Relaxed structures: GdGaAl2O6

In GdGaAl2O6, every Gd atom was replaced by Sc or Lu. Each began in the structure of GdGaAl2O6, and the atoms and the lattice relaxed within its symmetry.

LuGaAl2O6 (Cm), relaxed in PBEsol:
{"group": "Cm", "cell": {"a": 13.369, "b": 2.997, "c": 5.67, "beta": 107.51}, "sites": [["Al", "2a", 0.3385, 0, 0.6998], ["Al", "2a", 0.412, 0.5, 0.215], ["Ga", "2a", 0.1828, 0.5, 0.2949], ["Lu", "2a", 0.0659, 0, 0.7124], ["O", "2a", 0.1617, 0, 0.0797], ["O", "2a", 0.1929, 0, 0.5435], ["O", "2a", 0.3354, 0.5, 0.9045], ["O", "2a", 0.3377, 0.5, 0.4387], ["O", "2a", 0.4805, 0, 0.7952], ["O", "2a", 0.4927, 0, 0.3164]]}

ScGaAl2O6 (Cm), held on the lattice of GdGaAl2O6, relaxed in PBEsol:
{"group": "Cm", "cell": {"a": 13.822, "b": 3.001, "c": 5.712, "beta": 107.91}, "sites": [["Al", "2a", 0.3435, 0, 0.6934], ["Al", "2a", 0.4111, 0.5, 0.2181], ["Ga", "2a", 0.1785, 0.5, 0.3116], ["O", "2a", 0.155, 0, 0.0899], ["O", "2a", 0.1899, 0, 0.5604], ["O", "2a", 0.3309, 0.5, 0.4315], ["O", "2a", 0.345, 0.5, 0.8977], ["O", "2a", 0.4862, 0, 0.2971], ["O", "2a", 0.4869, 0, 0.7616], ["Sc", "2a", 0.0729, 0, 0.7385]]}
